Relaxed structures: CuAlS2

In CuAlS2, a fraction x of the Cu atoms was replaced by Ag. Every composition used one cell of 8 atoms with 2 of these sites, and the atoms and the lattice relaxed.

CuAgAl2S4 (I-4), relaxed in PBEsol (VASP):
{"group": "I-4", "cell": {"a": 5.422, "c": 10.516}, "sites": [["Ag", "2a", 0, 0, 0], ["Al", "2b", 0, 0, 0.5], ["Al", "2d", 0, 0.5, 0.75], ["Cu", "2c", 0, 0.5, 0.25], ["S", "8g", 0.2305, 0.7654, 0.6324]]}

CuAgAl2S4 (I-4), relaxed in LDA (GPAW):
{"group": "I-4", "cell": {"a": 5.365, "c": 10.464}, "sites": [["Ag", "2a", 0, 0, 0], ["Al", "2b", 0, 0, 0.5], ["Al", "2d", 0, 0.5, 0.75], ["Cu", "2c", 0, 0.5, 0.25], ["S", "8g", 0.2325, 0.7655, 0.6323]]}
